Computed properties of Y2Pt3AuAl2 (P3m1)

Y2Pt3AuAl2 was derived from Y2Pt3NiAl2 (P3m1) by replacing Ni by Au.

Our DFT code relaxed the cell in r2SCAN, with our DFT code's soft PAW datasets, plane waves to 500 eV, Gaussian smearing of 0.1 eV. A copy was also relaxed with PBEsol (our DFT code) and the machine-learned potential PET-OMat-S.

Computing times, on virtual CPUs of a shared AMD EPYC server
Method | k-points | One run
r2SCAN (our DFT code) | 10×10×4 | 94 s on 1 CPU
PBEsol (our DFT code) | 10×10×4 | 63 s on 1 CPU
TM (VASP) | 10×10×4 | not given
r2SCAN+rVV10 (our DFT code) | 10×10×4 | 48 s on 1 CPU
HSE06 (our DFT code) | 8×8×3 | 58 s on 4 CPUs
N12-SX (VASP) | 8×8×4 | not given
PET-OMat-S | n/a | under 1 s on 1 CPU
One run is the wall time to compute the 8-atom cell from scratch, at fixed geometry with those k-points, plus any analysis of its bands, orbitals and charges, which differs between methods. N12-SX (VASP) takes its exact exchange from every second k-point along each axis.

The resistivity is only the part that phonons cause in a perfect, ordered crystal, by the Boltzmann equation with harmonic phonons and no thermal expansion. In tests, half of 74 compounds measured 1.1 to 2 times r2SCAN's value, or 1.2 to 2.1 times PBEsol's, in part from their defects. A quarter measured more, carbides often several times as much, and a few about a third less than was computed. Spin-orbit coupling is left out, and can matter with Au or Pt: in tests with Ta, W, Re, Ir and Pt, leaving it out put the resistivity 4 to 36% low. The mean over directions is the inverse of the mean conductivity, and is near a polycrystal's value.

The crystal is trigonal (P3m1). Its primitive cell in extended XYZ format, in Å:
8
Lattice="4.3564 0 0 -2.1782 3.7728 0 0 0 9.2462" pbc="T T T"
Al 2.178 1.258 2.104
Al 2.178 1.258 6.916
Au 0 0 3.062
Y 0 0 9.188
Y 0 2.515 4.664
Pt 0 0 6.147
Pt 0 2.515 1.564
Pt 0 2.515 7.645

Formation energy (eV/atom): r2SCAN gives −1.174, PBEsol gives −1.085, PET-OMat-S gives −1.096
Volume per atom (Å³): r2SCAN gives 19.00, PBEsol gives 18.59, PET-OMat-S gives 19.29
Resistivity from phonons at 300 K (mean over directions), in μΩ cm: r2SCAN gives 21.8, PBEsol gives 20.5
Bulk modulus (GPa): PBEsol gives 136, PET-OMat-S gives 120

It has no band gap in r2SCAN. It has none in HSE06 or N12-SX either.

At 0 K, r2SCAN finds no imaginary vibration in a supercell of 256 atoms.